Relaxed structures: HfTi2N3

Films of HfTi2N3 with (10-10) faces were cut to different thicknesses. Each has the bulk's composition, and bare surfaces. Indices refer to the conventional cell of the ordered crystal (P-3m1). On the cubic axes of the simpler crystal in which Ti and Hf aren't told apart, (10-10) is of the type {211}. The in-plane lattice was held at the bulk's, and all atoms relaxed.

The (10-10) surface of HfTi2N3 (P-3m1), 5.3 Å film, relaxed in PBEsol (VASP):
12
Lattice="3.0586 0 0 0 7.4227 0 0 0 17.4147" pbc="T T F"
N 0 1.29 6.635
Ti 0 4.925 6.801
Hf 1.529 0.147 7.278
N 1.529 3.824 7.431
Ti 0 2.524 8.088
N 0 6.147 8.296
N 1.529 1.275 9.118
Ti 1.529 4.898 9.326
N 0 3.598 9.983
Hf 0 7.276 10.137
Ti 1.529 2.498 10.614
N 1.529 6.132 10.779

The (10-10) surface of HfTi2N3 (P-3m1), 7.9 Å film, relaxed in PBEsol (VASP):
18
Lattice="3.0586 0 0 0 7.4227 0 0 0 20.0635" pbc="T T F"
N 0 1.312 6.655
Ti 0 4.854 6.802
Hf 1.529 0.145 7.213
N 1.529 3.782 7.446
Ti 0 2.508 8.206
N 0 6.122 8.273
N 1.529 1.252 9.078
Ti 1.529 4.897 9.248
Hf 0 0 10.032
N 0 3.711 10.032
Ti 1.529 2.526 10.816
N 1.529 6.17 10.985
N 0 1.301 11.79
Ti 0 4.915 11.857
N 1.529 3.641 12.618
Hf 1.529 7.278 12.851
Ti 0 2.569 13.261
N 0 6.111 13.408

The (10-10) surface of HfTi2N3 (P-3m1), 10.6 Å film, relaxed in PBEsol (VASP):
24
Lattice="3.0586 0 0 0 7.4227 0 0 0 22.7123" pbc="T T F"
N 0 1.3 6.665
Ti 0 4.815 6.797
Hf 1.529 0.122 7.193
N 1.529 3.747 7.444
Ti 0 2.487 8.22
N 0 6.108 8.255
N 1.529 1.243 9.088
Ti 1.529 4.883 9.235
N 0 3.683 10.046
Hf 0 7.392 9.979
Ti 1.529 2.557 10.938
N 1.529 6.143 10.951
N 0 1.28 11.761
Ti 0 4.866 11.775
Hf 1.529 0.03 12.733
N 1.529 3.739 12.666
Ti 0 2.54 13.478
N 0 6.18 13.624
N 1.529 1.315 14.458
Ti 1.529 4.936 14.492
N 0 3.675 15.269
Hf 0 7.301 15.52
Ti 1.529 2.608 15.916
N 1.529 6.123 16.047
